Relaxed structures: TiRu3O8

One point defect at a time was put into TiRu3O8: O vacancy (site 2 of 4); O vacancy (site 4 of 4); Ru vacancy (site 1 of 2). The perfect cell has 48 atoms. Its lattice was held, and the atoms relaxed.

TiRu3O8 (P2/m), relaxed in r2SCAN+D3(BJ)-ATM:
{"group": "P2/m", "cell": {"a": 4.526, "b": 3.066, "c": 8.999, "beta": 90.02}, "sites": [["O", "2m", 0.3066, 0, 0.4015], ["O", "2m", 0.3085, 0, 0.9015], ["O", "2n", 0.1908, 0.5, 0.1537], ["O", "2n", 0.1923, 0.5, 0.6499], ["Ru", "1h", 0.5, 0.5, 0.5], ["Ru", "2m", 0.0018, 0, 0.2543], ["Ti", "1e", 0.5, 0.5, 0]]}

A neutral O vacancy (site 2 of 4) in TiRu3O8 (P2/m), 48-atom cell, relaxed in r2SCAN:
47
Lattice="-4.533 -6.1361 0.0011 -4.533 6.1361 0.0011 4.5352 0 -9.0143" pbc="T T T"
Ti -2.204 -1.463 -8.983
Ti -2.204 1.463 -8.983
O -1.42 -3.089 -8.149
O -1.368 0 -8.1
O -1.42 3.089 -8.149
O -3.685 -1.508 -7.65
O 0.925 -1.52 -7.639
O -3.685 1.508 -7.65
O 0.925 1.52 -7.639
Ru 0.008 -3.071 -6.74
Ru 0.06 0 -6.689
Ru 0.008 3.071 -6.74
Ru -4.418 0 -6.618
O -0.865 -4.609 -5.868
O -0.85 -1.532 -5.855
O -0.85 1.532 -5.855
O -0.865 4.609 -5.868
O -3.14 -3.07 -5.408
O 1.413 0 -5.378
O -3.14 3.07 -5.408
O -3.098 0 -5.338
Ru -2.268 -4.605 -4.499
Ru -2.257 -1.552 -4.498
Ru -2.257 1.552 -4.498
Ru -2.268 4.605 -4.499
O -1.407 -3.08 -3.624
O -5.904 0 -3.592
O -1.4 0 -3.603
O -1.407 3.08 -3.624
O -3.684 -4.619 -3.169
O -3.684 4.619 -3.169
O -3.658 -1.552 -3.141
O -3.658 1.552 -3.141
Ru -4.584 -3.092 -2.325
Ru -4.507 0 -2.267
Ru -0.021 0 -2.285
Ru -4.584 3.092 -2.325
O -5.373 -1.541 -1.35
O -5.373 1.541 -1.35
O -0.909 -1.506 -1.344
O -0.909 1.506 -1.344
O -3.174 -3.182 -0.926
O -7.643 0 -0.884
O -3.174 3.182 -0.926
O -3.032 0 -0.766
Ti -2.431 -1.749 -0.156
Ti -2.431 1.749 -0.156

A neutral O vacancy (site 2 of 4) in TiRu3O8 (P2/m), 48-atom cell, relaxed in PBEsol:
47
Lattice="-4.5249 -6.106 -0.0002 -4.5249 6.106 -0.0002 4.5245 0 -8.985" pbc="T T T"
Ti -2.201 -1.455 -8.953
Ti -2.201 1.455 -8.953
O -1.42 -3.085 -8.12
O -1.366 0 -8.066
O -1.42 3.085 -8.12
O -3.689 -1.503 -7.626
O 0.907 -1.513 -7.615
O -3.689 1.503 -7.626
O 0.907 1.513 -7.615
Ru 0.004 -3.055 -6.72
Ru 0.056 0 -6.665
Ru 0.004 3.055 -6.72
Ru -4.415 0 -6.602
O -0.866 -4.587 -5.857
O -0.866 4.587 -5.857
O -0.851 -1.524 -5.836
O -0.851 1.524 -5.836
O -3.134 -3.056 -5.392
O 1.418 0 -5.361
O -3.134 3.056 -5.392
O -3.087 0 -5.314
Ru -2.261 -4.582 -4.488
Ru -2.258 -1.546 -4.483
Ru -2.258 1.546 -4.483
Ru -2.261 4.582 -4.488
O -1.405 -3.066 -3.613
O -5.894 0 -3.586
O -1.406 0 -3.596
O -1.405 3.066 -3.613
O -3.674 -4.6 -3.162
O -3.674 4.6 -3.162
O -3.653 -1.546 -3.125
O -3.653 1.546 -3.125
Ru -4.573 -3.083 -2.316
Ru -4.496 0 -2.257
Ru -0.02 0 -2.28
Ru -4.573 3.083 -2.316
O -5.353 -1.536 -1.35
O -0.906 -1.494 -1.344
O -5.353 1.536 -1.35
O -0.906 1.494 -1.344
O -3.17 -3.177 -0.927
O -7.63 0 -0.886
O -3.17 3.177 -0.927
O -3.031 0 -0.767
Ti -2.429 -1.743 -0.157
Ti -2.429 1.743 -0.157

A neutral O vacancy (site 2 of 4) in TiRu3O8 (P2/m), 48-atom cell, relaxed in r2SCAN+D3(BJ)-ATM:
47
Lattice="-4.526 -6.1316 0.0008 -4.526 6.1316 0.0008 4.5276 0 -8.9998" pbc="T T T"
Ti -2.201 -1.462 -8.968
Ti -2.201 1.462 -8.968
O -1.418 -3.086 -8.136
O -1.366 0 -8.086
O -1.418 3.086 -8.136
O -3.681 -1.508 -7.641
O 0.925 -1.518 -7.627
O -3.681 1.508 -7.641
O 0.925 1.518 -7.627
Ru 0.007 -3.069 -6.73
Ru 0.06 0 -6.678
Ru 0.007 3.069 -6.73
Ru -4.416 0 -6.613
O -0.865 -4.605 -5.86
O -0.865 4.605 -5.86
O -0.849 -1.531 -5.845
O -0.849 1.531 -5.845
O -3.136 -3.068 -5.4
O 1.412 0 -5.37
O -3.136 3.068 -5.4
O -3.096 0 -5.333
Ru -2.264 -4.602 -4.492
Ru -2.256 -1.55 -4.492
Ru -2.256 1.55 -4.492
Ru -2.264 4.602 -4.492
O -1.406 -3.077 -3.617
O -5.895 0 -3.586
O -1.399 0 -3.597
O -1.406 3.077 -3.617
O -3.679 -4.616 -3.165
O -3.679 4.616 -3.165
O -3.653 -1.551 -3.136
O -3.653 1.551 -3.136
Ru -4.577 -3.09 -2.32
Ru -4.5 0 -2.262
Ru -0.021 0 -2.281
Ru -4.577 3.09 -2.32
O -5.364 -1.54 -1.347
O -0.907 -1.504 -1.339
O -5.364 1.54 -1.347
O -0.907 1.504 -1.339
O -3.168 -3.181 -0.925
O -7.63 0 -0.884
O -3.168 3.181 -0.925
O -3.028 0 -0.765
Ti -2.427 -1.748 -0.155
Ti -2.427 1.748 -0.155

A neutral O vacancy (site 4 of 4) in TiRu3O8 (P2/m), 48-atom cell, relaxed in r2SCAN:
47
Lattice="-4.533 -6.1361 0.0011 -4.533 6.1361 0.0011 4.5352 0 -9.0143" pbc="T T T"
Ti -2.247 -1.563 -8.999
Ti -2.247 1.563 -8.999
O -1.352 -3.037 -8.118
O -1.355 0 -8.128
O 3.18 0 -8.1
O -1.352 3.037 -8.118
O -3.63 -1.547 -7.611
O 0.893 -1.533 -7.596
O -3.63 1.547 -7.611
O 0.893 1.533 -7.596
Ru 0.039 -3.062 -6.687
Ru -4.489 0 -6.719
Ru 0.006 0 -6.714
Ru 0.039 3.062 -6.687
O -0.822 -4.631 -5.826
O -0.853 -1.538 -5.828
O -0.853 1.538 -5.828
O -0.822 4.631 -5.826
O -3.111 -3.103 -5.368
O -3.099 0 -5.401
O 1.402 0 -5.368
O -3.111 3.103 -5.368
Ru -2.258 -1.552 -4.499
Ru -2.258 1.552 -4.499
Ru -2.189 -4.725 -4.428
Ru -2.189 4.725 -4.428
O -1.401 -3.092 -3.611
O -1.398 0 -3.598
O -1.401 3.092 -3.611
O -3.776 -1.503 -3.258
O -3.776 1.503 -3.258
O -3.635 -4.629 -3.097
O -3.635 4.629 -3.097
Ru -4.925 0 -2.674
Ru -4.532 -3.047 -2.285
Ru -0.013 0 -2.263
Ru -4.532 3.047 -2.285
O -5.5 -1.486 -1.516
O -5.5 1.486 -1.516
O -0.854 -1.557 -1.378
O -0.854 1.557 -1.378
O -3.139 -3.028 -0.88
O -3.098 0 -0.85
O -3.139 3.028 -0.88
O -7.691 0 -0.832
Ti -2.298 -1.47 -0.026
Ti -2.298 1.47 -0.026

A neutral O vacancy (site 4 of 4) in TiRu3O8 (P2/m), 48-atom cell, relaxed in PBEsol:
47
Lattice="-4.5249 -6.106 -0.0002 -4.5249 6.106 -0.0002 4.5245 0 -8.985" pbc="T T T"
Ti -2.245 -1.557 -8.979
Ti -2.245 1.557 -8.979
O -1.354 -3.024 -8.091
O -1.355 0 -8.102
O 3.168 0 -8.071
O -1.354 3.024 -8.091
O -3.634 -1.538 -7.584
O 0.88 -1.527 -7.568
O -3.634 1.538 -7.584
O 0.88 1.527 -7.568
Ru 0.035 -3.051 -6.663
Ru -4.483 0 -6.697
Ru 0 0 -6.693
Ru 0.035 3.051 -6.663
O -0.82 -4.607 -5.803
O -0.849 -1.53 -5.81
O -0.849 1.53 -5.81
O -0.82 4.607 -5.803
O -3.088 0 -5.379
O 1.398 0 -5.353
O -3.099 -3.09 -5.348
O -3.099 3.09 -5.348
Ru -2.255 -1.547 -4.485
Ru -2.255 1.547 -4.485
Ru -2.181 -4.712 -4.411
Ru -2.181 4.712 -4.411
O -1.405 -3.081 -3.605
O -1.404 0 -3.591
O -1.405 3.081 -3.605
O -3.775 -1.496 -3.25
O -3.775 1.496 -3.25
O -3.626 -4.605 -3.088
O -3.626 4.605 -3.088
Ru -4.911 0 -2.669
Ru -4.523 -3.036 -2.283
Ru -0.012 0 -2.257
Ru -4.523 3.036 -2.283
O -5.487 -1.481 -1.524
O -5.487 1.481 -1.524
O -0.847 -1.548 -1.376
O -0.847 1.548 -1.376
O -3.136 -3.014 -0.881
O -3.098 0 -0.852
O -3.136 3.014 -0.881
O -7.673 0 -0.831
Ti -2.294 -1.463 -0.022
Ti -2.294 1.463 -0.022

A neutral O vacancy (site 4 of 4) in TiRu3O8 (P2/m), 48-atom cell, relaxed in r2SCAN+D3(BJ)-ATM:
47
Lattice="-4.526 -6.1316 0.0008 -4.526 6.1316 0.0008 4.5276 0 -8.9998" pbc="T T T"
Ti -2.243 -1.562 -8.985
Ti -2.243 1.562 -8.985
O -1.35 -3.037 -8.106
O -1.354 0 -8.115
O 3.173 0 -8.088
O -1.35 3.037 -8.106
O -3.624 -1.546 -7.6
O 0.891 -1.532 -7.585
O -3.624 1.546 -7.6
O 0.891 1.532 -7.585
Ru 0.038 -3.06 -6.677
Ru -4.483 0 -6.71
Ru 0.006 0 -6.704
Ru 0.038 3.06 -6.677
O -0.82 -4.628 -5.816
O -0.851 -1.537 -5.819
O -0.851 1.537 -5.819
O -0.82 4.628 -5.816
O -3.105 -3.103 -5.359
O -3.093 0 -5.393
O 1.399 0 -5.361
O -3.105 3.103 -5.359
Ru -2.254 -1.551 -4.491
Ru -2.254 1.551 -4.491
Ru -2.184 -4.724 -4.419
Ru -2.184 4.724 -4.419
O -1.399 -3.09 -3.605
O -1.396 0 -3.593
O -1.399 3.09 -3.605
O -3.77 -1.502 -3.253
O -3.77 1.502 -3.253
O -3.629 -4.625 -3.092
O -3.629 4.625 -3.092
Ru -4.919 0 -2.671
Ru -4.525 -3.045 -2.281
Ru -0.013 0 -2.258
Ru -4.525 3.045 -2.281
O -5.492 -1.485 -1.513
O -5.492 1.485 -1.513
O -0.854 -1.556 -1.375
O -0.854 1.556 -1.375
O -3.135 -3.026 -0.879
O -3.098 0 -0.854
O -3.135 3.026 -0.879
O -7.681 0 -0.83
Ti -2.296 -1.468 -0.028
Ti -2.296 1.468 -0.028

A neutral Ru vacancy (site 1 of 2) in TiRu3O8 (P2/m), 48-atom cell, relaxed in r2SCAN:
47
Lattice="-4.533 -6.1361 0.0011 -4.533 6.1361 0.0011 4.5352 0 -9.0143" pbc="T T T"
O -1.412 -3.083 -8.063
O -1.398 0 -8.11
O 3.174 0 -8.086
O -1.412 3.083 -8.063
O -3.665 -1.54 -7.608
O 0.851 -1.528 -7.635
O -3.665 1.54 -7.608
O 0.851 1.528 -7.635
Ru -0.017 -3.07 -6.756
Ru -0.017 3.07 -6.756
Ru -4.505 0 -6.714
Ru -0.011 0 -6.732
O -0.859 -4.612 -5.866
O -0.894 -1.547 -5.855
O -0.894 1.547 -5.855
O -0.859 4.612 -5.866
O -3.158 -3.115 -5.452
O -3.158 3.115 -5.452
O -3.135 0 -5.358
O 1.357 0 -5.39
Ru -2.258 -4.596 -4.506
Ru -2.261 -1.561 -4.485
Ru -2.261 1.561 -4.485
Ru -2.258 4.596 -4.506
O -6.046 0 -3.773
O -1.333 -3.116 -3.645
O -1.387 0 -3.622
O -1.333 3.116 -3.645
O -3.549 -1.784 -3.217
O -3.549 1.784 -3.217
O -3.665 -4.595 -3.126
O -3.665 4.595 -3.126
Ru -4.509 -2.98 -2.263
Ru 0.015 0 -2.286
Ru -4.509 2.98 -2.263
O -0.835 -1.586 -1.425
O -0.835 1.586 -1.425
O -5.484 -1.761 -1.29
O -5.484 1.761 -1.29
O -7.684 0 -0.879
O -3.051 0 -0.861
O -3.162 -3.028 -0.824
O -3.162 3.028 -0.824
Ti -6.77 -1.541 -0.017
Ti -2.32 -1.458 -0.045
Ti -6.77 1.541 -0.017
Ti -2.32 1.458 -0.045

A neutral Ru vacancy (site 1 of 2) in TiRu3O8 (P2/m), 48-atom cell, relaxed in PBEsol:
47
Lattice="-4.5249 -6.106 -0.0002 -4.5249 6.106 -0.0002 4.5245 0 -8.985" pbc="T T T"
O -1.399 0 -8.079
O 3.165 0 -8.057
O -1.42 -3.071 -8.041
O -1.42 3.071 -8.041
O -3.669 -1.53 -7.581
O 0.841 -1.521 -7.611
O -3.669 1.53 -7.581
O 0.841 1.521 -7.611
Ru -0.026 -3.054 -6.739
Ru -4.497 0 -6.688
Ru -0.011 0 -6.711
Ru -0.026 3.054 -6.739
O -0.856 -4.588 -5.848
O -0.888 -1.542 -5.839
O -0.888 1.542 -5.839
O -0.856 4.588 -5.848
O -3.152 -3.09 -5.44
O 1.361 0 -5.368
O -3.152 3.09 -5.44
O -3.116 0 -5.339
Ru -2.259 -4.564 -4.496
Ru -2.254 -1.559 -4.476
Ru -2.254 1.559 -4.476
Ru -2.259 4.564 -4.496
O -6.051 0 -3.77
O -1.326 -3.098 -3.629
O -1.386 0 -3.62
O -1.326 3.098 -3.629
O -3.54 -1.769 -3.206
O -3.54 1.769 -3.206
O -3.66 -4.571 -3.116
O -3.66 4.571 -3.116
Ru -4.497 -2.968 -2.254
Ru 0.012 0 -2.281
Ru -4.497 2.968 -2.254
O -0.83 -1.574 -1.425
O -0.83 1.574 -1.425
O -5.474 -1.754 -1.284
O -5.474 1.754 -1.284
O -7.675 0 -0.88
O -3.05 0 -0.862
O -3.158 -3.014 -0.825
O -3.158 3.014 -0.825
Ti -6.76 -1.53 -0.019
Ti -2.31 -1.448 -0.043
Ti -2.31 1.448 -0.043
Ti -6.76 1.53 -0.019

A neutral Ru vacancy (site 1 of 2) in TiRu3O8 (P2/m), 48-atom cell, relaxed in r2SCAN+D3(BJ)-ATM:
47
Lattice="-4.526 -6.1316 0.0008 -4.526 6.1316 0.0008 4.5276 0 -8.9998" pbc="T T T"
O -1.411 -3.081 -8.051
O -1.397 0 -8.096
O 3.167 0 -8.076
O -1.411 3.081 -8.051
O -3.66 -1.539 -7.597
O 0.85 -1.527 -7.623
O -3.66 1.539 -7.597
O 0.85 1.527 -7.623
Ru -0.017 -3.068 -6.746
Ru -4.499 0 -6.706
Ru -0.01 0 -6.72
Ru -0.017 3.068 -6.746
O -0.858 -4.609 -5.856
O -0.858 4.609 -5.856
O -0.891 -1.547 -5.845
O -0.891 1.547 -5.845
O -3.152 -3.111 -5.443
O -3.13 0 -5.352
O 1.357 0 -5.379
O -3.152 3.111 -5.443
Ru -2.254 -4.594 -4.498
Ru -2.259 -1.558 -4.478
Ru -2.259 1.558 -4.478
Ru -2.254 4.594 -4.498
O -6.032 0 -3.761
O -1.332 -3.112 -3.639
O -1.384 0 -3.616
O -1.332 3.112 -3.639
O -3.545 -1.78 -3.212
O -3.545 1.78 -3.212
O -3.659 -4.592 -3.121
O -3.659 4.592 -3.121
Ru -4.503 -2.977 -2.259
Ru 0.015 0 -2.281
Ru -4.503 2.977 -2.259
O -0.835 -1.586 -1.422
O -0.835 1.586 -1.422
O -5.475 -1.754 -1.29
O -5.475 1.754 -1.29
O -7.674 0 -0.877
O -3.051 0 -0.865
O -3.158 -3.027 -0.823
O -3.158 3.027 -0.823
Ti -6.76 -1.539 -0.017
Ti -2.317 -1.456 -0.049
Ti -6.76 1.539 -0.017
Ti -2.317 1.456 -0.049
